Relaxed structures: Ga4GeO8

In Ga4GeO8, every Ga atom was replaced by Al or In. Each began in the structure of Ga4GeO8, and the atoms and the lattice relaxed within its symmetry.

Al4GeO8 (C2/m), held on the lattice of Ga4GeO8, relaxed in PBEsol (VASP):
{"group": "C2/m", "cell": {"a": 12.247, "b": 3.015, "c": 9.41, "beta": 124.97}, "sites": [["Al", "4i", 0.0332, 0.5, 0.7096], ["Al", "4i", 0.239, 0, 0.6386], ["Ge", "2a", 0, 0, 0], ["O", "4i", 0.0512, 0.5, 0.9143], ["O", "4i", 0.1028, 0, 0.6892], ["O", "4i", 0.1466, 0.5, 0.463], ["O", "4i", 0.1681, 0, 0.2187]]}
